Relaxed structures: KPrH2

In KPrH2 at 1.5 GPa, every K atom was replaced by Na, Cu or Ag. Each began in the structure of KPrH2, and the atoms and the lattice relaxed at 1.5 GPa within its symmetry.

KPrH2 (P-3m1), at 1.5 GPa, spin-polarized, relaxed in PBEsol:
{"group": "P-3m1", "cell": {"a": 3.362, "c": 6.732}, "sites": [["H", "2d", "1/3", "2/3", 0.219], ["K", "1b", 0, 0, 0.5], ["Pr", "1a", 0, 0, 0]]}

AgPrH2 (P-3m1), at 1.5 GPa, spin-polarized, relaxed in PBEsol:
{"group": "P-3m1", "cell": {"a": 3.761, "c": 5.772}, "sites": [["Ag", "1b", 0, 0, 0.5], ["H", "2d", "1/3", "2/3", 0.0011], ["Pr", "1a", 0, 0, 0]]}
